FeCoNi2 (R-3m)

The starting structure is that of Ni (Fm-3m), with 1/4 of the Ni replaced by Fe and 1/4 of the Ni replaced by Co in one ordered arrangement.

VASP relaxed the cell in PBEsol, with PBE PAW potentials (Fe, Co, Ni), a 500 eV cutoff, Gaussian smearing of 0.1 eV. That geometry also served for LAK (VASP). A copy was also relaxed with the machine-learned potential PET-OMat-S.

Computing times, on virtual CPUs of a shared server
Method | k-points | One run
PBEsol (VASP) | 17×17×17 | 3 min on 8 CPUs
LAK (VASP) | 17×17×17 | 11 min on 12 CPUs
PET-OMat-S | n/a | 1.1 s on 1 CPU
One run is the wall time to compute the 4-atom cell from scratch, at fixed geometry with those k-points, plus any analysis of its bands, orbitals and charges, which differs between methods.

The plasma energy is the unscreened one, from the bands' slopes on the Fermi surface, which was sampled on a fine grid of its own, and not on the k-mesh. It is not the plasmon's energy, which is shifted by transitions between bands. Among metals that have been measured, Drude fits to optical data mostly come within 10% of such values for simple and noble metals. They are up to about 40% lower for transition metals and their compounds, and lower still for strongly correlated ones. The mean over directions is a root mean square. Bulk FeCoNi2 was computed with parallel spins. At its relaxed geometry under PBEsol, the lower of two antiparallel starts ends about 25 meV per magnetic atom higher, and no other order was tried.

Formation energy (eV/atom): PBEsol gives 0.012, PET-OMat-S gives 0.000
Spin moment per atom (μB): PBEsol gives 1.34, LAK gives 1.53
Volume per atom (Å³): PBEsol gives 10.56, PET-OMat-S gives 11.00
Drude plasma energy (mean over directions), in eV: PBEsol gives 6.17

It has no band gap in PBEsol, and the states at the Fermi level are mainly Ni d, Co d and Fe d.

At 0 K, PET-OMat-S finds no imaginary vibration in a supercell of 64 atoms.

The crystal is trigonal, R-3m (No. 166, hexagonal axes), with a = 2.455 Å, c = 24.279 Å. Its sites are Fe 3b (0, 0, 1/2); Co 3a (0, 0, 0); Ni 6c (0, 0, 0.2506).